Relaxed structures: Pd8AuGe2

In Pd8AuGe2, every Au atom was replaced by Ag or Hg. Each began in the structure of Pd8AuGe2, and the atoms and the lattice relaxed within its symmetry.

Pd8AgGe2 (C2/m), relaxed in PBEsol (VASP):
{"group": "C2/m", "cell": {"a": 13.844, "b": 3.994, "c": 6.379, "beta": 112.22}, "sites": [["Ag", "2a", 0, 0, 0], ["Ge", "4i", 0.2058, 0.5, 0.6727], ["Pd", "4i", 0.038, 0.5, 0.733], ["Pd", "4i", 0.1009, 0, 0.4746], ["Pd", "4i", 0.1647, 0.5, 0.2469], ["Pd", "4i", 0.1776, 0, 0.9339]]}

Pd8HgGe2 (C2/m), relaxed in PBEsol (VASP):
{"group": "C2/m", "cell": {"a": 14.159, "b": 3.97, "c": 6.41, "beta": 112.05}, "sites": [["Ge", "4i", 0.2018, 0.5, 0.6763], ["Hg", "2a", 0, 0, 0], ["Pd", "4i", 0.0368, 0.5, 0.7317], ["Pd", "4i", 0.1, 0, 0.4772], ["Pd", "4i", 0.1718, 0.5, 0.2602], ["Pd", "4i", 0.178, 0, 0.9368]]}
